BaBi2Sc2S7 (R32)

BaBi2Sc2S7 was built from BaBi2Al2O7 (R32) by replacing Al by Sc, then replacing O by S.

We optimised the atoms and lattice with plane-wave HSE06 in VASP, keeping the symmetry. For comparison we relaxed it with r2SCAN (VASP) and the machine-learned potential SevenNet-l3i5.

Computing times, on virtual CPUs of a shared Intel Xeon server
Method | k-points | One run
HSE06 (VASP) | 3×3×3 | 16 min on 16 CPUs
r2SCAN (VASP) | 5×5×5 | 5 min on 6 CPUs
SevenNet-l3i5 | n/a | under 1 s on 1 CPU
One run is the wall time to compute the 12-atom cell from scratch, at fixed geometry with those k-points, plus any analysis of its bands, orbitals and charges, which differs between methods. Semilocal runs correct the energies, forces and stresses of HSE06 (VASP) for a coarse k-mesh, and a single run's time leaves them out.

A machine-learned potential finds that this structure, once disturbed, distorts and gains at least 64 meV per atom. Spin-orbit coupling is left out of the properties listed below, though the crystal holds Bi. The formation energy's elemental references include the S8 molecule. The HSE06 k-mesh is coarse, which can put its gap about 0.05 eV off.

Property | Method and value
Band gap (eV) | HSE06 gives 3.49, r2SCAN gives 2.83
Formation energy (eV/atom) | HSE06 gives −1.235, r2SCAN gives −1.293, SevenNet-l3i5 gives −1.106
Volume per atom (Å³) | HSE06 gives 36.46, r2SCAN gives 36.38, SevenNet-l3i5 gives 37.31
Harmonic-mean electron mass (m_e) | r2SCAN gives 2.403
Harmonic-mean hole mass (m_e) | r2SCAN gives 4.38

In HSE06 the gap is nearly direct; the valence edge is mainly S p.

At 0 K, SevenNet-l3i5 finds it unstable, with imaginary vibration at the zone centre (down to 46i cm⁻¹).

The crystal is trigonal (R32). Its primitive cell in POSCAR format:
BaBi2Sc2S7
1.0
0 3.4439 5.965
0 6.8877 0
-10.6499 -3.4439 1.9883
S Sc Ba Bi
7 2 1 2
Direct
0.5 0 0.5
0.4289 0.865 0.8116
0.0534 0.5176 0.8116
0.7061 0.2405 0.8116
0.5711 0.4824 0.1884
0.9466 0.7595 0.1884
0.2939 0.135 0.1884
0.4256 0.1489 0.7233
0.5744 0.8511 0.2767
0 0 0
0.2296 0.5407 0.3111
0.7704 0.4593 0.6889

Ba has 6 S at 3.20 Å; Sc has 4 S at 2.38 to 2.44 Å; Bi has 3 S at 2.52 Å.